Relaxed structures: Ga3AlP2Sb2

In Ga3AlP2Sb2, a fraction x of the Al atoms was replaced by B. Every composition used one cell of 16 atoms with 2 of these sites, and the atoms and the lattice relaxed.

Ga3AlP2Sb2 (Cm), relaxed in r2SCAN (VASP):
{"group": "Cm", "cell": {"a": 7.113, "b": 4.108, "c": 13.676, "beta": 100.0}, "sites": [["Al", "2a", 0.2457, 0, 0.7377], ["Ga", "2a", 0.0032, 0, 0.0111], ["Ga", "2a", 0.0038, 0.5, 0.5096], ["Ga", "2a", 0.2462, 0.5, 0.2384], ["P", "2a", 0.1874, 0.5, 0.0636], ["P", "2a", 0.1879, 0, 0.5622], ["Sb", "2a", 0.4376, 0, 0.3129], ["Sb", "2a", 0.438, 0.5, 0.8145]]}

Ga3AlP2Sb2 (Cm), relaxed in PBEsol (VASP):
{"group": "Cm", "cell": {"a": 7.09, "b": 4.094, "c": 13.647, "beta": 99.99}, "sites": [["Al", "2a", 0.2458, 0, 0.7373], ["Ga", "2a", 0.0031, 0.5, 0.5098], ["Ga", "2a", 0.0039, 0, 0.0119], ["Ga", "2a", 0.2462, 0.5, 0.2379], ["P", "2a", 0.187, 0, 0.5613], ["P", "2a", 0.1877, 0.5, 0.0633], ["Sb", "2a", 0.4379, 0, 0.3131], ["Sb", "2a", 0.4385, 0.5, 0.8154]]}

Ga6AlBP4Sb4 (Cm), relaxed in PBEsol (VASP):
{"group": "Cm", "cell": {"a": 26.339, "b": 3.996, "c": 6.987, "beta": 95.34}, "sites": [["Al", "2a", 0.3686, 0.5, 0.623], ["B", "2a", 0.3689, 0, 0.1237], ["Ga", "2a", 0.0002, 0, 0.0067], ["Ga", "2a", 0.0038, 0.5, 0.4931], ["Ga", "2a", 0.1145, 0.5, 0.8729], ["Ga", "2a", 0.1229, 0, 0.3743], ["Ga", "2a", 0.2577, 0, 0.7631], ["Ga", "2a", 0.2614, 0.5, 0.2478], ["P", "2a", 0.0253, 0.5, 0.8412], ["P", "2a", 0.0334, 0, 0.3424], ["P", "2a", 0.2797, 0.5, 0.5945], ["P", "2a", 0.2936, 0, 0.1], ["Sb", "2a", 0.1571, 0, 0.727], ["Sb", "2a", 0.1608, 0.5, 0.2111], ["Sb", "2a", 0.399, 0.5, 0.9924], ["Sb", "2a", 0.4032, 0, 0.4369]]}

Ga3BP2Sb2 (Cm), relaxed in PBEsol (VASP):
{"group": "Cm", "cell": {"a": 6.78, "b": 3.919, "c": 13.156, "beta": 99.93}, "sites": [["B", "2a", 0.2544, 0.5, 0.2639], ["Ga", "2a", 0.001, 0, 0.003], ["Ga", "2a", 0.255, 0, 0.7642], ["Ga", "2a", 0.4912, 0, 0.4746], ["P", "2a", 0.305, 0.5, 0.4153], ["P", "2a", 0.3148, 0, 0.9442], ["Sb", "2a", 0.0594, 0.5, 0.6774], ["Sb", "2a", 0.0691, 0, 0.2074]]}
